Relaxed structures: LuTe

In LuTe, every Te atom was replaced by S or Se. Each began in the structure of LuTe, and the atoms and the lattice relaxed within its symmetry.

LuS (P63/mmc), relaxed in r2SCAN (VASP):
{"group": "P6_3/mmc", "cell": {"a": 3.734, "c": 12.958}, "sites": [["Lu", "4f", "1/3", "2/3", 0.6159], ["S", "2a", 0, 0, 0], ["S", "2c", "1/3", "2/3", 0.25]]}

LuS (P63/mmc), relaxed in PBEsol (VASP):
{"group": "P6_3/mmc", "cell": {"a": 3.684, "c": 12.887}, "sites": [["Lu", "4f", "1/3", "2/3", 0.6163], ["S", "2a", 0, 0, 0], ["S", "2c", "1/3", "2/3", 0.25]]}

LuSe (P63/mmc), held on the lattice of LuTe, relaxed in r2SCAN (VASP):
{"group": "P6_3/mmc", "cell": {"a": 4.181, "c": 14.473}, "sites": [["Lu", "4f", "1/3", "2/3", 0.6147], ["Se", "2a", 0, 0, 0], ["Se", "2c", "1/3", "2/3", 0.25]]}

LuSe (P63/mmc), held on the lattice of LuTe, relaxed in PBEsol (VASP):
{"group": "P6_3/mmc", "cell": {"a": 4.099, "c": 14.507}, "sites": [["Lu", "4f", "1/3", "2/3", 0.6165], ["Se", "2a", 0, 0, 0], ["Se", "2c", "1/3", "2/3", 0.25]]}
